Monoclinic Li6MnNi2O6 from first principles

The starting structure is that of Na2MnO2 (C2/c), with the Mn on one of its sites replaced by Ni, and Na replaced by Li.

VASP relaxed the atoms and the lattice in PBE+U, with PBE PAW potentials (Li_sv, O, Mn_pv, Ni_pv), a 520 eV cutoff, Gaussian smearing of 0.05 eV, U = 3.9 eV on Mn d, U = 6.2 eV on Ni d and 3×3×5 k-points along the computed cell's own vectors. r2SCAN was run once at that geometry, with no U, from the same starting spins. The spins are collinear and spin–orbit coupling is left out, so no moment has an orbital part. An atom's moment is the part within a sphere round it, so the atoms' moments needn't add up to the cell's. In a test, such moments on V to Ni lay typically 0.2 to 0.4 μB from measured ordered moments. In a test, a search of spin orders like the one below ended with antiparallel spins for three in four known antiferromagnets, and with parallel ones for seven in eight ferromagnets.

Computing times, on virtual CPUs of a shared Intel Xeon server
Method | k-points | Work | Runs | Total CPU time
PBE+U (VASP) | 3×3×5 | 1 cell of 30 atoms, relaxed | 6 | 11 h
r2SCAN (VASP) | 3×3×5 | 1 cell of 30 atoms, fixed geometry | 1 | 2 h
A total includes any relaxation, mostly from another method's geometry, and further runs for band edges, spin states, other properties or references, whose cells and meshes can differ.

The atoms moved far, or the cell changed much in shape, as it relaxed. So its bonds may not be those of the starting structure. The PBE+U formation energy is against the pure elements, each relaxed by the same method but with no U on Mn or Ni. It includes the fitted corrections of Wang et al. (2021) that the Materials Project uses: −0.687 eV for each O, −1.668 eV for each Mn and −2.541 eV for each Ni. In a test on known compounds, such values lay typically 0.05 eV per atom from measured enthalpies, and over 0.18 in one case of ten. It doesn't show whether the crystal is stable against other compounds.

Property | Method and value
Net spin moment of the 30-atom cell | PBE+U gives 0.00 μB, r2SCAN gives 0.00 μB
Formation energy | PBE+U gives −1.781 eV/atom
Volume | PBE+U gives 9.19 Å³ per atom

In PBE+U the state given has antiparallel spins that cancel, and a gap at the computed k-points. Its spins started with sizes of 5 μB on Mn and 3 μB on Ni. The crystal was first relaxed from a start with parallel spins, and two other patterns of signs were then tried at that geometry. The lower lay 22 meV per atom of Mn or Ni below the first state, so it was relaxed in its turn and is the one given. The first had parallel spins, with a net moment of 18.00 μB for this cell. An order that wasn't tried may lie lower. The relaxation kept the symmetry of the atoms and their starting spins. Any distortions of under 0.02 Å were then averaged out.

The crystal is monoclinic (C2/c). Its 30-atom cell in extended XYZ format, in Å:
30
Lattice="5.4621 -5.2513 0.0658 5.4621 5.2513 0.0658 -2.5071 0 4.7783" pbc="T T T"
Li 3.582 3.481 3.649
Li 4.835 -3.481 1.26
Li 4.835 2.066 1.26
Li 3.582 -2.066 3.649
Li 6.862 -2.495 1.31
Li 2.809 -2.495 1.211
Li 1.556 2.495 3.6
Li 5.608 2.495 3.699
Li 1.446 -0.863 3.491
Li 6.971 0.863 1.419
Li 2.7 0.863 1.102
Li 5.717 -0.863 3.808
O 5.397 -2.449 2.743
O 1.766 -2.449 4.556
O 3.02 2.449 2.167
O 6.651 2.449 0.354
O 8.723 1.014 2.235
O 0.947 1.014 0.286
O 7.47 -1.014 4.624
O -0.306 -1.014 2.675
O 2.806 -0.784 2.128
O 6.865 -0.784 0.392
O 1.552 0.784 4.517
O 5.611 0.784 2.781
Mn 3.582 0.773 3.649
Mn 4.835 -0.773 1.26
Ni -0.447 0.887 3.382
Ni 7.61 0.887 3.917
Ni 8.864 -0.887 1.528
Ni 0.807 -0.887 0.993

Spin moments in μB, in the same order of atoms:
PBE+U: 0.00 0.00 0.00 0.00 0.00 0.00 0.00 0.00 0.00 0.00 0.00 0.00 0.00 −0.05 0.05 0.00 0.03 −0.04 −0.03 0.04 −0.03 0.03 0.03 −0.03 4.58 −4.58 1.75 −1.76 1.76 −1.75
r2SCAN: 0.00 0.00 0.00 0.00 0.00 0.00 0.00 0.00 0.00 0.00 0.00 0.00 0.01 −0.08 0.08 −0.01 0.05 −0.05 −0.05 0.05 −0.05 0.06 0.05 −0.06 4.47 −4.47 1.59 −1.60 1.60 −1.59